Relaxed structures from a DFT study of As on O's site in SiO2 (P3221)

They can include metastable forms and reference structures, such as a clean host or a free molecule. Learned potentials proposed many of the starting structures, and made any amorphous part.

A periodic cell (AsO107Si54, charge +3), relaxed in r2SCAN:
162
Lattice="7.3794 -4.2605 -10.8317 0 8.521 -10.8317 7.3794 4.2605 10.8317" pbc="T T T"
O 8.78 5.448 -17.418
O 5.831 3.543 -16.984
Si 3.904 6.313 -16.295
Si 6.296 2.183 -16.229
O 7.756 2.407 -15.603
O 5.3 6.628 -15.617
O 7.727 5.963 -15.037
Si 11.124 6.208 -14.475
Si 8.733 1.961 -14.394
Si 6.287 6.219 -14.379
O 10.574 4.841 -13.841
O 8.231 0.57 -13.737
O 5.721 4.865 -13.732
O 6.291 7.416 -13.306
O 8.704 3.101 -13.248
O 11.393 7.214 -13.202
Si 7.222 -0.006 -12.618
Si 4.723 4.275 -12.608
Si 9.636 4.27 -12.645
O 8.72 5.47 -12.076
O 6.304 1.172 -12.001
O 3.781 5.439 -12.014
O 3.223 7.954 -11.498
O 8.14 7.966 -11.494
O 8.031 -0.682 -11.385
O 5.608 3.654 -11.405
O 10.537 3.69 -11.429
O 13.074 8.102 -11.226
Si 8.633 6.555 -10.884
Si 6.237 2.29 -10.846
Si 11.074 2.303 -10.797
Si 13.59 6.462 -10.767
Si 3.72 6.563 -10.848
O 7.664 2.549 -10.161
O 5.173 6.784 -10.2
O 10.084 6.773 -10.198
O 7.641 -2.963 -10.037
O 12.48 5.91 -9.774
O 5.237 1.736 -9.662
O 7.635 6.013 -9.74
O 2.689 6.063 -9.707
O 10.081 1.731 -9.643
Si 11.031 6.127 -9.067
Si 6.198 6.272 -9.065
Si 8.628 1.971 -9
Si 3.848 2.148 -8.977
Si 1.29 6.261 -8.947
O 13.075 8.826 -8.596
O 10.489 4.748 -8.463
O 7.97 0.579 -8.414
O 5.676 4.892 -8.408
O 3.244 9.057 -8.372
O 8.221 9.121 -8.363
O 3.528 0.629 -8.25
As 4.908 -0.819 -8.008
O 6.306 7.37 -7.89
O 8.7 2.996 -7.752
O 11.201 7.174 -7.838
O 3.923 3.14 -7.734
O 1.38 7.333 -7.749
Si 12.221 8.286 -7.311
Si 9.65 4.181 -7.19
Si 4.801 4.389 -7.154
Si 2.321 8.512 -7.163
Si 7.244 8.49 -7.228
Si 7.093 0.204 -7.117
O 11.396 9.545 -6.695
O 11.148 1.085 -6.557
O 3.813 5.514 -6.58
O 6.311 9.659 -6.637
O 6.359 1.455 -6.472
O 8.748 5.347 -6.538
O 13.688 5.281 -6.514
O 3.669 -0.777 -6.377
O 7.906 -0.702 -6.078
O 0.875 3.553 -6.116
O 10.673 3.614 -6.074
O 8.173 7.873 -6.062
O 5.76 3.908 -5.946
O 3.233 7.973 -5.947
Si 8.656 -1.994 -5.399
Si 11.165 2.229 -5.414
Si 8.699 6.496 -5.4
Si 3.786 6.58 -5.352
Si 1.404 2.267 -5.332
Si 6.328 2.562 -5.283
O 12.651 2.395 -4.802
O 5.268 6.802 -4.76
O 10.18 6.759 -4.804
O 10.088 -1.651 -4.715
O 2.853 2.559 -4.716
O 7.808 2.737 -4.694
O 10.094 10.312 -4.464
O 5.167 10.233 -4.349
O 10.192 1.787 -4.197
O 2.834 6.026 -4.168
O 7.721 6.046 -4.192
O 12.644 6.068 -4.218
O 5.355 1.981 -4.146
Si 8.684 10.532 -3.68
Si 13.651 1.994 -3.61
Si 6.25 6.306 -3.576
Si 11.165 6.278 -3.618
Si 3.867 2.077 -3.547
Si 8.743 2.071 -3.55
O 3.444 0.59 -3.064
O 8.127 0.682 -3.01
O 10.654 4.885 -2.98
O 8.256 9.153 -2.973
O 13.176 0.613 -2.871
O 5.702 4.94 -2.914
O 8.856 11.681 -2.567
O 13.654 3.142 -2.478
O 11.183 7.396 -2.447
O 6.318 7.456 -2.429
O 3.83 3.144 -2.346
O 8.827 3.113 -2.313
Si 2.431 0.032 -1.934
Si 12.107 0.006 -1.858
Si 7.203 0.065 -1.829
Si 9.752 4.314 -1.778
Si 7.29 8.574 -1.814
Si 4.758 4.328 -1.75
O 1.527 1.273 -1.44
O 11.011 1.056 -1.342
O 6.268 1.211 -1.19
O 6.406 9.836 -1.242
O 3.793 5.463 -1.141
O 8.859 5.474 -1.119
O 5.693 3.717 -0.58
O 10.728 3.668 -0.631
O 8.16 7.963 -0.589
Si 11.048 2.171 -0.166
Si 1.31 2.175 -0.123
Si 6.173 2.297 0.007
Si 8.653 6.56 0.051
O 12.609 2.091 0.332
O 2.636 2.434 0.724
O 7.63 2.509 0.684
O 5.152 6.828 0.679
Si 13.506 0.835 0.798
O 10.071 6.769 0.83
O 7.568 11.095 0.813
O 10.11 1.718 1.055
O 5.155 1.755 1.133
O 7.609 5.991 1.136
Si 3.715 1.943 1.827
Si 8.674 1.956 1.76
Si 6.152 6.236 1.797
O 5.6 4.85 2.396
O 8.138 9.105 2.437
O 8.891 3.117 2.907
O 3.778 3.054 3.001
O 6.303 7.299 3.003
Si 4.71 4.227 3.594
Si 9.757 4.215 3.628
Si 7.248 8.441 3.617
O 8.959 5.294 4.423
O 5.704 3.643 4.731
Si 6.192 2.244 5.357
O 7.635 2.497 6.038
O 7.747 6.013 6.616

A periodic cell (AsO47Si24, charge +3), relaxed in r2SCAN:
72
Lattice="-4.9196 -8.521 0 -9.8392 0 0 0 0 -10.8317" pbc="T T T"
Si -10.967 -2.094 -10.72
O -7.088 -6.539 -10.612
O -4.625 -1.664 -10.17
O -12.102 -6.055 -10.096
Si -6.164 -7.672 -9.974
O -4.666 -7.143 -9.901
O -9.576 -1.782 -9.944
O -9.565 -6.764 -9.773
O -2.233 -2.569 -9.677
O -7.005 -2.557 -9.549
Si -10.966 -6.461 -9.031
Si -3.669 -2.261 -9.004
Si -8.462 -2.057 -8.852
As -6.985 -4.441 -8.781
O -6.616 -8.17 -8.545
O -4.303 -3.641 -8.41
O -11.348 -7.776 -8.197
O -8.638 -3.571 -8.147
O -10.759 -5.198 -8.035
O -3.579 -1.223 -7.781
O -8.299 -0.977 -7.739
Si -2.621 -0.033 -7.25
Si -9.901 -4.215 -7.137
Si -5.219 -3.925 -7.089
Si -12.35 -8.297 -7.049
O -8.38 -7.276 -6.731
O -10.749 -2.94 -6.704
O -13.409 -7.173 -6.629
O -5.861 -2.624 -6.453
O -9.023 -4.877 -5.994
O -4.474 -4.846 -6.027
O -1.696 -0.546 -6.037
O -6.601 -0.29 -5.767
Si -8.564 -6.327 -5.415
Si -3.741 -6.164 -5.383
Si -1.131 -1.929 -5.43
Si -6.016 -1.664 -5.147
O -7.154 -6.138 -4.686
O -12.126 -5.892 -4.734
O -9.547 -1.664 -4.74
O -9.673 -6.83 -4.381
O -2.179 -2.603 -4.396
O -4.58 -1.531 -4.426
O -4.675 -6.787 -4.234
O -7.063 -2.359 -4.147
Si -11.081 -6.518 -3.653
Si -8.562 -2.2 -3.579
Si -6.103 -6.554 -3.544
Si -3.518 -2.363 -3.53
O -11.524 -7.941 -3.003
O -4.138 -3.739 -2.96
O -9.08 -3.627 -3.042
O -6.533 -7.946 -2.816
O -10.93 -5.413 -2.466
O -6.065 -5.412 -2.404
O -8.55 -1.138 -2.354
O -3.145 -1.5 -2.192
Si -9.958 -4.279 -1.875
Si -12.486 -8.496 -1.838
Si -5.102 -4.289 -1.78
Si -2.598 -0.08 -1.759
O -8.735 -7.653 -1.306
O -13.344 -7.242 -1.326
O -10.784 -3.082 -1.111
O -6.008 -3.088 -1.14
O -8.982 -4.974 -0.772
O -4.268 -4.885 -0.513
O -6.745 -0.599 -0.546
O -1.579 -0.462 -0.32
Si -8.66 -6.445 -0.223
Si -3.642 -6.295 -0.041
Si -6.033 -1.934 -0.042

A periodic cell (AsO107Si54, charge +3), relaxed in r2SCAN:
162
Lattice="7.3794 -4.2605 -10.8317 0 8.521 -10.8317 7.3794 4.2605 10.8317" pbc="T T T"
O 8.744 5.522 -17.449
O 5.762 3.665 -16.946
Si 6.246 2.286 -16.242
O 7.689 2.492 -15.565
O 5.2 6.624 -15.542
O 7.663 5.988 -15.058
Si 11.103 6.201 -14.51
Si 8.673 2.007 -14.378
Si 6.227 6.209 -14.363
O 10.549 4.824 -13.895
O 8.166 0.622 -13.711
O 5.75 4.837 -13.653
O 6.279 7.388 -13.264
O 8.689 3.113 -13.196
O 11.398 7.172 -13.217
Si 9.665 4.278 -12.652
Si 7.229 -0.06 -12.6
Si 4.708 4.244 -12.576
O 8.773 5.476 -12.051
O 3.777 5.394 -11.957
O 6.276 1.05 -11.866
O 10.629 3.703 -11.484
O 3.256 7.931 -11.508
O 8.177 7.976 -11.509
O 8.077 -0.736 -11.398
O 5.532 3.56 -11.33
O 13.107 8.055 -11.247
Si 8.694 6.584 -10.883
Si 6.284 2.258 -10.824
Si 11.158 2.325 -10.828
Si 3.757 6.56 -10.831
O 7.69 2.558 -10.151
O 5.231 6.777 -10.228
O 10.147 6.813 -10.207
O 7.688 -3.003 -10.032
O 10.154 1.822 -9.652
O 12.533 5.964 -9.68
O 7.698 6.051 -9.728
O 2.753 6.101 -9.648
O 5.29 1.683 -9.492
Si 6.261 6.343 -9.069
Si 8.718 2.05 -8.996
Si 11.066 6.218 -9.023
Si 3.794 2.23 -8.873
Si 1.334 6.304 -8.928
As 5.259 -0.174 -8.764
O 13.092 8.83 -8.617
O 8.107 0.645 -8.402
O 10.527 4.838 -8.415
O 5.743 4.986 -8.354
O 3.295 9.118 -8.313
O 8.318 9.219 -8.311
O 3.617 0.727 -8.111
O 6.348 7.493 -7.951
O 8.725 3.093 -7.774
O 11.171 7.297 -7.818
O 1.386 7.411 -7.762
O 3.912 3.31 -7.742
Si 12.192 8.432 -7.31
Si 7.138 0.299 -7.153
Si 9.657 4.274 -7.17
Si 7.274 8.595 -7.24
Si 4.827 4.521 -7.119
Si 2.312 8.587 -7.148
O 11.401 9.743 -6.787
O 6.321 9.769 -6.692
O 11.153 1.173 -6.607
O 13.682 5.423 -6.57
O 3.829 5.643 -6.57
O 6.416 1.567 -6.522
O 8.724 5.429 -6.547
O 7.855 -0.651 -6.086
O 3.316 -0.681 -6.019
O 0.797 3.674 -6.012
O 10.636 3.682 -6.03
O 8.114 7.941 -6.028
O 5.73 3.976 -5.903
O 3.172 8.055 -5.889
Si 3.807 -2.128 -5.456
Si 8.6 -1.953 -5.402
Si 1.353 2.311 -5.376
Si 11.129 2.272 -5.419
Si 8.649 6.561 -5.39
Si 6.308 2.612 -5.278
Si 3.739 6.666 -5.307
O 12.599 2.42 -4.77
O 10.121 6.813 -4.777
O 10.042 -1.629 -4.715
O 2.789 2.555 -4.703
O 5.206 6.878 -4.681
O 7.765 2.795 -4.647
O 10.079 10.077 -4.45
O 5.14 10.226 -4.393
O 12.594 6.096 -4.255
O 10.132 1.771 -4.246
O 5.304 1.966 -4.211
O 2.764 6.054 -4.173
O 7.666 6.073 -4.202
Si 8.692 10.453 -3.702
Si 13.634 1.964 -3.63
Si 3.832 2.056 -3.569
Si 8.709 2.067 -3.55
Si 6.207 6.302 -3.551
Si 11.126 6.293 -3.632
O 3.444 0.567 -3.077
O 8.082 0.675 -3.036
O 5.673 4.901 -2.954
O 10.624 4.885 -3.017
O 8.155 9.109 -2.995
O 13.16 0.585 -2.889
O 8.913 11.589 -2.577
O 13.68 3.099 -2.48
O 11.175 7.367 -2.419
O 3.827 3.11 -2.346
O 8.84 3.077 -2.294
O 6.299 7.374 -2.332
Si 2.449 -0.025 -1.955
Si 12.109 -0.036 -1.864
Si 7.198 0.048 -1.828
Si 4.765 4.292 -1.759
Si 9.772 4.286 -1.792
Si 7.268 8.531 -1.786
O 1.523 1.205 -1.457
O 10.991 0.997 -1.35
O 6.268 1.189 -1.175
O 6.374 9.762 -1.179
O 3.826 5.443 -1.133
O 8.894 5.433 -1.082
O 10.803 3.64 -0.695
O 5.726 3.702 -0.601
O 8.22 7.952 -0.602
Si 11.096 2.141 -0.205
Si 1.354 2.113 -0.138
Si 6.217 2.291 0.006
Si 8.699 6.556 0.049
Si 6.237 10.702 0.093
O 12.673 2.012 0.216
O 7.692 2.494 0.645
O 2.688 2.393 0.69
O 5.235 6.827 0.656
Si 13.55 0.792 0.775
O 10.155 6.762 0.794
O 7.627 11.078 0.784
O 10.199 1.772 1.071
O 5.213 1.778 1.16
O 7.69 6.051 1.189
Si 3.765 1.977 1.83
Si 8.751 2.035 1.757
Si 6.217 6.29 1.822
O 5.688 4.906 2.447
O 8.205 9.152 2.489
O 8.944 3.266 2.81
O 3.809 3.14 2.952
O 6.315 7.394 2.997
Si 4.732 4.293 3.599
Si 7.243 8.536 3.643
Si 9.769 4.267 3.717
O 8.91 5.497 4.229
O 5.666 3.705 4.787
Si 6.188 2.291 5.36
O 7.637 2.5 6.047
O 7.698 5.965 6.536

A periodic cell (AsO47Si24, charge +3), relaxed in r2SCAN:
72
Lattice="-4.9196 -8.521 0 -9.8392 0 0 0 0 -10.8317" pbc="T T T"
Si -10.975 -2.075 -10.69
O -4.611 -1.562 -10.228
O -7.441 -6.625 -10.134
O -9.996 -7.034 -10.044
Si -6.294 -7.717 -9.856
O -4.878 -7.009 -9.937
O -12.351 -5.901 -9.908
O -9.596 -1.768 -9.907
O -2.277 -2.595 -9.704
O -6.977 -2.353 -9.556
As -6.687 -4.38 -9.07
Si -3.72 -2.249 -9.067
Si -11.158 -6.551 -9.047
Si -8.47 -2.136 -8.841
O -6.506 -8.414 -8.46
O -4.493 -3.615 -8.548
O -8.592 -3.731 -8.363
O -11.629 -7.859 -8.257
O -10.606 -5.423 -8.039
O -3.605 -1.322 -7.762
O -8.383 -1.186 -7.59
Si -9.738 -4.363 -7.239
Si -2.571 -0.21 -7.186
Si -5.232 -4.039 -7.115
Si -12.442 -8.448 -6.998
O -8.296 -7.434 -6.682
O -10.625 -3.128 -6.735
O -13.503 -7.392 -6.433
O -5.925 -2.827 -6.375
O -4.287 -4.912 -6.191
O -8.813 -4.96 -6.092
O -1.664 -0.775 -5.998
O -6.495 -0.386 -5.844
Si -8.429 -6.394 -5.437
Si -3.637 -6.176 -5.376
Si -10.876 -2.152 -5.441
Si -5.942 -1.738 -5.159
O -11.964 -5.889 -4.885
O -7.005 -6.225 -4.722
O -9.47 -1.85 -4.733
O -4.454 -1.592 -4.549
O -9.545 -6.799 -4.362
O -2.1 -2.804 -4.4
O -4.513 -6.532 -4.08
O -6.945 -2.287 -4.033
Si -10.978 -6.438 -3.708
Si -3.426 -2.386 -3.577
Si -6.003 -6.463 -3.493
Si -8.466 -2.17 -3.513
O -11.52 -7.803 -3.023
O -4.136 -3.669 -2.909
O -8.87 -3.571 -2.831
O -6.321 -7.867 -2.736
O -10.85 -5.298 -2.554
O -6.143 -5.286 -2.389
O -8.561 -0.976 -2.418
O -3.018 -1.416 -2.328
Si -12.5 -8.344 -1.869
Si -9.904 -4.234 -1.812
Si -5.172 -4.159 -1.771
Si -2.482 -0.029 -1.801
O -8.589 -7.564 -1.373
O -13.346 -7.105 -1.29
O -6.055 -2.93 -1.169
O -10.773 -3.03 -1.106
O -9.08 -5.001 -0.626
O -6.749 -0.449 -0.597
O -4.39 -4.77 -0.478
O -1.616 -0.429 -0.279
Si -8.838 -6.521 -0.168
Si -6.059 -1.775 -0.063
Si -3.778 -6.186 -0.01

A periodic cell (AsO107Si54, charge +3), relaxed in r2SCAN:
162
Lattice="7.3794 -4.2605 -10.8317 0 8.521 -10.8317 7.3794 4.2605 10.8317" pbc="T T T"
O 8.724 5.446 -17.438
O 5.74 3.6 -16.915
Si 3.82 6.341 -16.305
Si 6.243 2.226 -16.216
O 7.689 2.445 -15.55
O 5.205 6.583 -15.549
O 7.668 5.956 -15.05
Si 11.104 6.168 -14.513
Si 8.68 1.966 -14.366
Si 6.229 6.178 -14.365
O 10.553 4.791 -13.89
O 8.171 0.583 -13.697
O 5.751 4.808 -13.653
O 6.271 7.362 -13.272
O 8.694 3.079 -13.19
O 11.389 7.144 -13.222
Si 7.214 -0.093 -12.601
Si 4.705 4.218 -12.577
Si 9.662 4.252 -12.649
O 8.767 5.456 -12.063
O 3.775 5.374 -11.967
O 6.265 1.027 -11.876
O 10.615 3.692 -11.464
O 3.196 7.893 -11.502
O 8.162 7.954 -11.513
O 8.039 -0.779 -11.389
O 5.529 3.539 -11.33
O 13.091 8.008 -11.25
Si 8.665 6.556 -10.887
Si 6.278 2.233 -10.829
Si 11.149 2.31 -10.82
Si 3.722 6.528 -10.83
O 7.689 2.522 -10.158
O 5.185 6.77 -10.212
O 10.108 6.786 -10.189
O 7.675 -3.06 -10.055
O 7.653 6.006 -9.756
O 12.495 5.908 -9.704
O 2.716 6.036 -9.662
O 10.151 1.794 -9.643
O 5.287 1.668 -9.493
Si 6.223 6.286 -9.079
Si 8.709 2.012 -8.998
Si 11.04 6.173 -9.025
Si 3.789 2.178 -8.857
Si 1.304 6.242 -8.93
As 5.282 -0.19 -8.771
O 13.13 8.723 -8.602
O 8.089 0.609 -8.41
O 10.5 4.791 -8.423
O 5.696 4.915 -8.395
O 3.254 9.056 -8.332
O 8.258 9.161 -8.331
O 3.609 0.658 -8.134
O 6.336 7.392 -7.92
O 8.71 3.045 -7.766
O 11.168 7.24 -7.812
O 3.918 3.224 -7.694
O 1.373 7.332 -7.75
Si 12.202 8.364 -7.303
Si 9.655 4.218 -7.165
Si 2.294 8.521 -7.151
Si 7.252 8.518 -7.236
Si 7.142 0.259 -7.142
Si 4.827 4.463 -7.12
O 11.434 9.702 -6.809
O 6.277 9.668 -6.679
O 11.131 1.089 -6.582
O 3.828 5.58 -6.563
O 6.445 1.524 -6.48
O 8.728 5.367 -6.528
O 13.678 5.362 -6.542
O 7.866 -0.709 -6.101
O 3.322 -0.732 -6.027
O 0.815 3.617 -6.031
O 10.655 3.615 -6.049
O 8.132 7.887 -6.04
O 5.774 3.954 -5.921
O 3.174 7.999 -5.901
Si 8.601 -2.008 -5.407
Si 11.134 2.209 -5.415
Si 1.364 2.254 -5.39
Si 8.658 6.51 -5.384
Si 6.335 2.598 -5.263
Si 3.743 6.614 -5.309
O 12.613 2.355 -4.787
O 10.131 6.754 -4.77
O 10.048 -1.686 -4.73
O 2.809 2.489 -4.735
O 5.21 6.833 -4.687
O 7.788 2.796 -4.624
O 10.089 10.007 -4.481
O 5.149 10.196 -4.378
O 10.145 1.748 -4.221
O 5.327 1.984 -4.182
O 2.768 6.013 -4.168
O 7.67 6.039 -4.194
O 12.6 6.033 -4.221
Si 8.708 10.405 -3.733
Si 13.646 1.92 -3.637
Si 3.841 2.041 -3.569
Si 11.126 6.248 -3.612
Si 6.21 6.27 -3.551
Si 8.72 2.045 -3.531
O 3.484 0.555 -3.049
O 8.076 0.651 -3.041
O 10.616 4.851 -2.982
O 8.183 9.083 -2.978
O 13.184 0.538 -2.89
O 5.674 4.877 -2.936
O 8.934 11.579 -2.65
O 13.67 3.065 -2.493
O 3.784 3.12 -2.37
O 11.17 7.34 -2.415
O 8.851 3.032 -2.256
O 6.299 7.358 -2.348
Si 2.444 -0.048 -1.974
Si 12.117 -0.072 -1.874
Si 7.187 0.024 -1.837
Si 9.778 4.245 -1.753
Si 4.737 4.277 -1.76
Si 7.275 8.5 -1.789
O 1.504 1.178 -1.487
O 11.01 0.977 -1.375
O 6.259 1.17 -1.189
O 6.373 9.728 -1.189
O 3.811 5.44 -1.136
O 8.898 5.386 -1.038
O 10.815 3.6 -0.659
O 5.67 3.665 -0.591
O 8.207 7.908 -0.596
Si 1.331 2.069 -0.156
Si 11.077 2.085 -0.194
Si 6.181 2.256 0.006
Si 8.687 6.522 0.075
Si 6.213 10.655 0.09
O 12.636 1.94 0.282
O 2.664 2.345 0.674
O 7.642 2.481 0.664
O 5.228 6.813 0.659
Si 13.543 0.722 0.79
O 10.137 6.746 0.829
O 7.595 11.034 0.793
O 10.132 1.682 1.032
O 5.176 1.714 1.146
O 7.669 6.019 1.209
Si 8.707 1.976 1.747
Si 3.73 1.917 1.82
Si 6.19 6.25 1.83
O 5.636 4.863 2.424
O 8.158 9.09 2.47
O 8.95 3.189 2.809
O 3.781 3.076 2.948
O 6.284 7.332 3.027
Si 4.71 4.228 3.589
Si 9.769 4.204 3.706
Si 7.228 8.477 3.65
O 8.905 5.432 4.219
O 5.675 3.631 4.747
Si 6.185 2.223 5.345
O 7.647 2.421 6.006
O 7.717 5.932 6.54

A periodic cell (AsO47Si24, atomic moments summing to 0.5 μB), relaxed in r2SCAN:
72
Lattice="-4.9196 -8.521 0 -9.8392 0 0 0 0 -10.8317" pbc="T T T"
Si -6.112 -2.106 -10.785
O -6.977 -6.306 -10.44
O -11.94 -6.066 -10.307
O -4.621 -1.909 -10.219
O -9.449 -1.628 -10.16
O -2.079 -2.437 -9.767
O -9.482 -6.726 -9.67
O -4.533 -6.787 -9.637
O -7.085 -2.53 -9.559
Si -6.061 -6.639 -9.133
Si -10.974 -6.507 -9.086
Si -3.525 -2.261 -9.09
Si -8.542 -2.182 -8.946
O -6.496 -8.006 -8.373
O -11.504 -7.875 -8.416
O -3.867 -3.653 -8.343
O -9.215 -3.509 -8.333
O -3.539 -1.08 -7.995
O -10.994 -5.369 -7.942
O -8.403 -1.1 -7.755
As -6.717 -5.021 -7.696
Si -7.551 -8.51 -7.25
Si -12.434 -8.394 -7.2
Si -10.137 -4.222 -7.213
Si -4.847 -3.979 -7.093
O -8.52 -7.362 -6.635
O -13.398 -7.225 -6.642
O -11.107 -3.109 -6.574
O -5.431 -2.587 -6.523
O -9.281 -4.888 -6.009
O -1.808 -0.616 -6.01
O -6.591 -0.34 -5.953
O -4.063 -4.755 -5.911
Si -8.638 -6.263 -5.442
Si -3.646 -6.216 -5.379
Si -1.307 -2.014 -5.385
Si -6.001 -1.701 -5.322
O -7.179 -6.01 -4.791
O -12.058 -6.06 -4.666
O -9.686 -1.805 -4.741
O -7.159 -2.476 -4.498
O -4.749 -1.409 -4.357
O -9.581 -6.81 -4.255
O -4.72 -6.795 -4.317
O -2.338 -2.539 -4.265
Si -6.176 -6.576 -3.658
Si -8.552 -2.295 -3.702
Si -11 -6.537 -3.55
Si -3.708 -2.263 -3.468
O -6.726 -7.976 -3.063
O -8.961 -3.706 -3.035
O -4.331 -3.67 -2.995
O -11.471 -7.913 -2.868
O -8.415 -1.199 -2.522
O -6.09 -5.514 -2.443
O -10.895 -5.371 -2.43
O -3.419 -1.371 -2.165
Si -5.177 -4.354 -1.799
Si -9.896 -4.253 -1.833
Si -7.527 -0.075 -1.786
Si -2.597 -0.047 -1.781
O -13.423 -7.477 -1.16
O -8.577 -7.484 -1.222
O -10.729 -3.028 -1.194
O -6.128 -3.263 -1.084
O -4.157 -4.959 -0.7
O -8.97 -4.916 -0.682
O -1.525 -0.497 -0.654
O -6.633 -0.73 -0.611
Si -8.517 -6.341 -0.081
Si -13.433 -6.316 -0.037
Si -10.87 -1.905 -0.038

A periodic cell (AsO107Si54, atomic moments summing to 0.5 μB), relaxed in r2SCAN:
162
Lattice="7.3794 -4.2605 -10.8317 0 8.521 -10.8317 7.3794 4.2605 10.8317" pbc="T T T"
O 8.701 5.47 -17.454
O 5.626 3.636 -16.837
Si 6.179 2.251 -16.226
O 7.636 2.485 -15.581
O 7.62 6.023 -15.123
Si 6.167 6.235 -14.454
Si 11.147 6.162 -14.465
Si 8.632 1.96 -14.42
O 10.607 4.772 -13.858
O 8.091 0.584 -13.775
O 5.673 4.843 -13.804
O 11.208 7.245 -13.271
O 6.249 7.343 -13.283
O 8.719 3.066 -13.244
Si 9.68 4.22 -12.656
Si 7.168 -0.051 -12.604
Si 4.754 4.221 -12.626
O 3.821 5.359 -11.97
O 8.765 5.387 -12.026
O 6.222 1.073 -11.939
O 8.115 -0.678 -11.45
O 5.705 3.6 -11.474
O 10.653 3.644 -11.504
O 3.258 7.88 -11.512
O 8.149 7.887 -11.516
O 13.043 7.901 -11.497
Si 8.684 6.512 -10.867
Si 6.196 2.219 -10.801
Si 3.762 6.508 -10.836
Si 13.591 6.535 -10.837
O 7.677 2.408 -10.198
O 5.225 6.752 -10.203
O 10.142 6.759 -10.222
O 7.759 -2.642 -9.666
O 10.201 1.801 -9.692
O 2.752 6.049 -9.66
O 7.685 6.009 -9.697
O 12.603 6.047 -9.657
O 5.183 1.783 -9.612
Si 6.235 -2.487 -9.149
Si 8.743 2.013 -9.052
Si 3.731 2.07 -8.957
Si 1.288 6.286 -9.026
Si 6.235 6.264 -9.04
Si 11.131 6.262 -9.043
O 5.701 4.899 -8.368
O 10.635 4.87 -8.412
O 13.113 8.925 -8.425
O 3.239 9.146 -8.37
O 8.202 9.129 -8.416
O 8.369 0.616 -8.34
O 8.74 3.181 -7.941
O 1.345 7.404 -7.86
O 6.313 7.394 -7.889
O 3.862 3.148 -7.763
O 11.139 7.35 -7.847
As 5.557 -0.861 -7.736
Si 9.668 4.297 -7.254
Si 7.246 8.542 -7.252
Si 4.753 4.356 -7.178
Si 12.114 8.47 -7.225
Si 2.264 8.562 -7.219
Si 7.409 0.226 -7.1
O 11.17 1.154 -6.57
O 8.734 5.449 -6.618
O 13.628 5.431 -6.593
O 3.775 5.515 -6.63
O 6.302 9.697 -6.641
O 11.19 9.656 -6.629
O 6.782 1.586 -6.495
O 0.715 3.654 -6.051
O 10.568 3.665 -6.073
O 8.164 7.944 -6.063
O 8.258 -0.53 -5.955
O 3.153 7.966 -6.002
O 5.659 3.864 -5.932
Si 3.685 -2.033 -5.435
Si 8.672 -1.985 -5.406
Si 1.212 2.262 -5.406
Si 11.061 2.281 -5.416
Si 8.665 6.548 -5.431
Si 3.693 6.568 -5.404
Si 6.283 2.521 -5.295
O 5.128 -1.777 -4.754
O 10.138 -1.83 -4.769
O 2.681 2.477 -4.781
O 10.119 6.743 -4.764
O 5.153 6.787 -4.757
O 12.504 2.521 -4.74
O 5.172 1.766 -4.389
O 7.575 2.86 -4.401
O 10.005 1.797 -4.296
O 2.704 5.993 -4.258
O 7.637 6.065 -4.283
O 5.223 10.214 -4.289
O 10.094 10.168 -4.281
O 12.571 5.976 -4.234
Si 3.742 1.981 -3.669
Si 13.513 1.985 -3.6
Si 11.111 6.228 -3.598
Si 6.182 6.269 -3.624
Si 8.654 10.478 -3.629
Si 8.641 2.067 -3.484
O 3.266 0.585 -3.017
O 8.063 0.641 -2.999
O 12.981 0.585 -3.004
O 10.582 4.841 -2.967
O 5.7 4.869 -2.988
O 8.108 9.113 -2.973
O 3.842 3.093 -2.498
O 8.767 11.607 -2.479
O 13.6 3.077 -2.416
O 11.189 7.335 -2.423
O 6.244 7.361 -2.432
O 8.868 3.008 -2.198
Si 2.329 -0.027 -1.85
Si 12.072 -0.061 -1.834
Si 7.176 -0.021 -1.821
Si 4.764 4.237 -1.833
Si 7.188 8.502 -1.796
Si 9.778 4.237 -1.703
O 11.039 1.043 -1.253
O 1.4 1.127 -1.217
O 6.228 1.098 -1.152
O 3.832 5.387 -1.193
O 6.271 9.659 -1.153
O 8.854 5.381 -1.05
O 5.691 3.616 -0.663
O 10.809 3.641 -0.607
O 8.13 7.88 -0.641
Si 11.166 2.155 -0.08
Si 1.324 2.207 -0.016
Si 6.214 2.238 -0.008
Si 3.809 6.523 -0.043
Si 8.703 6.547 0.055
O 12.71 2.115 0.374
O 2.787 2.476 0.608
O 7.699 2.455 0.583
O 5.279 6.743 0.58
O 7.676 11.041 0.625
O 10.139 6.885 0.71
O 5.241 1.773 1.196
O 10.184 1.783 1.152
O 7.707 6.03 1.219
Si 3.766 2.003 1.807
Si 8.701 1.994 1.761
Si 6.223 6.267 1.805
O 5.673 4.901 2.458
O 10.491 4.983 2.503
O 8.139 9.164 2.45
O 8.698 3.13 2.908
O 6.246 7.411 2.946
O 3.804 3.134 2.959
Si 4.732 4.276 3.616
Si 9.568 4.274 3.629
Si 7.185 8.546 3.601
O 8.605 5.395 4.268
O 5.656 3.646 4.785
O 10.425 3.605 4.833
Si 6.208 2.256 5.389
O 7.66 2.492 6.046
O 7.593 6.028 6.591
